Relaxed structures: UPtGa

In UPtGa, a fraction x of the Pt atoms was replaced by Fe. Every composition used one cell of 9 atoms with 3 of these sites, and the atoms and the lattice relaxed.

UPtGa (P-62m), spin-polarized, relaxed in LDA (our DFT code):
{"group": "P-62m", "cell": {"a": 6.838, "c": 4.067}, "sites": [["Ga", "3f", 0, 0.2414, 0], ["Pt", "1b", 0, 0, 0.5], ["Pt", "2c", "1/3", "2/3", 0], ["U", "3g", 0, 0.5758, 0.5]]}

UPtGa (P-62m), spin-polarized, relaxed in SOGGA (VASP):
{"group": "P-62m", "cell": {"a": 6.845, "c": 4.086}, "sites": [["Ga", "3f", 0, 0.2409, 0], ["Pt", "1b", 0, 0, 0.5], ["Pt", "2c", "1/3", "2/3", 0], ["U", "3g", 0, 0.5745, 0.5]]}

UPtGa (P-62m), spin-polarized, relaxed in HSE06 (our DFT code):
{"group": "P-62m", "cell": {"a": 7.061, "c": 4.12}, "sites": [["Ga", "3f", 0, 0.2405, 0], ["Pt", "1b", 0, 0, 0.5], ["Pt", "2c", "1/3", "2/3", 0], ["U", "3g", 0, 0.5773, 0.5]]}

U3FePt2Ga3 (P-6), spin-polarized, relaxed in LDA (our DFT code):
{"group": "P-6", "cell": {"a": 6.69, "c": 3.985}, "sites": [["Fe", "1a", 0, 0, 0], ["Ga", "3j", 0.4197, 0.091, 0], ["Pt", "1c", "1/3", "2/3", 0], ["Pt", "1f", "2/3", "1/3", 0.5], ["U", "3k", 0.084, 0.78, 0.5]]}

U3FePt2Ga3 (P-6), spin-polarized, relaxed in SOGGA (VASP) (doubtful):
{"group": "P-6", "cell": {"a": 6.713, "c": 4.001}, "sites": [["Fe", "1a", 0, 0, 0], ["Ga", "3j", 0.4194, 0.092, 0], ["Pt", "1c", "1/3", "2/3", 0], ["Pt", "1f", "2/3", "1/3", 0.5], ["U", "3k", 0.0856, 0.7781, 0.5]]}

U3FePt2Ga3 (P-6), spin-polarized, relaxed in r2SCAN (VASP) (doubtful):
{"group": "P-6", "cell": {"a": 6.947, "c": 4.037}, "sites": [["Fe", "1a", 0, 0, 0], ["Ga", "3j", 0.4211, 0.0972, 0], ["Pt", "1c", "1/3", "2/3", 0], ["Pt", "1f", "2/3", "1/3", 0.5], ["U", "3k", 0.0931, 0.7735, 0.5]]}

U3Fe2PtGa3 (P-6), spin-polarized, relaxed in LDA (our DFT code) (doubtful):
{"group": "P-6", "cell": {"a": 6.488, "c": 3.979}, "sites": [["Fe", "1c", "1/3", "2/3", 0], ["Fe", "1f", "2/3", "1/3", 0.5], ["Ga", "3j", 0.4338, 0.0991, 0], ["Pt", "1a", 0, 0, 0], ["U", "3k", 0.0994, 0.7346, 0.5]]}

U3Fe2PtGa3 (P-6), spin-polarized, relaxed in SOGGA (VASP):
{"group": "P-6", "cell": {"a": 6.519, "c": 3.995}, "sites": [["Fe", "1c", "1/3", "2/3", 0], ["Fe", "1f", "2/3", "1/3", 0.5], ["Ga", "3j", 0.434, 0.0982, 0], ["Pt", "1a", 0, 0, 0], ["U", "3k", 0.0989, 0.7368, 0.5]]}

UFeGa (P-62m), spin-polarized, relaxed in LDA (our DFT code) (doubtful):
{"group": "P-62m", "cell": {"a": 6.358, "c": 3.895}, "sites": [["Fe", "1b", 0, 0, 0.5], ["Fe", "2c", "1/3", "2/3", 0], ["Ga", "3f", 0, 0.2362, 0], ["U", "3g", 0, 0.5765, 0.5]]}
